NaAcPb2Se4 (I-4m2)

This crystal was built from NaAcPb2S4 (I4/mmm) by rearranging the Na and Pb atoms into a pattern of space group I-4m2, then replacing S by Se.

How was it computed?
Structure relaxed by HSE06 in the program VASP. Also run on that structure: TASK (VASP). Relaxed separately: r2SCAN (VASP) and the machine-learned potential SevenNet-l3i5.

Computing times, on virtual CPUs of a shared AMD EPYC server
Method | k-points | One run
HSE06 (VASP) | 3×3×3 | 6.7 min on 12 CPUs
r2SCAN (VASP) | 6×6×6 | 5 min on 2 CPUs
TASK (VASP) | 6×6×6 | 6.3 min on 1 CPU
SevenNet-l3i5 | n/a | under 1 s on 1 CPU
One run is the wall time to compute the 8-atom cell from scratch, at fixed geometry with those k-points, plus any analysis of its bands, orbitals and charges, which differs between methods. Semilocal runs correct the energies, forces and stresses of HSE06 (VASP) for a coarse k-mesh, and a single run's time leaves them out.

Spin-orbit coupling is left out of the properties listed below, though the crystal holds Ac and Pb. TASK is a meta-GGA for band gaps, whose exchange depends strongly on the kinetic energy density, with LDA correlation. The HSE06 k-mesh is coarse, which can put its gap about 0.05 eV off.

What does the calculation predict?
Property | HSE06 | r2SCAN | SevenNet-l3i5 | TASK
Band gap (eV) | 1.52 | 1.38 | n/a | 1.98
Formation energy (eV/atom) | −1.268 | −1.340 | −1.139 | n/a
Volume per atom (Å³) | 29.68 | 29.81 | 30.12 | n/a
Bulk modulus (GPa) | n/a | n/a | 39 | n/a
Harmonic-mean electron mass (m_e) | n/a | 0.275 | n/a | 0.279
Harmonic-mean hole mass (m_e) | n/a | 0.32 | n/a | 0.34

In HSE06 the gap is nearly direct.

What is known of its stability?
At 0 K, SevenNet-l3i5 finds no imaginary vibration in a supercell of 64 atoms.

Where are the atoms?
The crystal is tetragonal (I-4m2). Its primitive cell in POSCAR format:
NaAcPb2Se4
1.0
-3.1024 -3.1024 6.1676
3.1024 3.1024 6.1676
-3.1024 3.1024 -6.1676
Pb Se Na Ac
2 4 1 1
Direct
0 0 0
0.75 0.25 0.5
0.0003 0.5003 0.5
0.4997 0.9997 0.5
0.2511 0.2511 0
0.7489 0.7489 0
0.25 0.75 0.5
0.5 0.5 0

Na has 6 Se at 3.08 to 3.10 Å; Ac has 6 Se at 3.07 to 3.10 Å; Pb has 6 Se at 3.09 to 3.10 Å.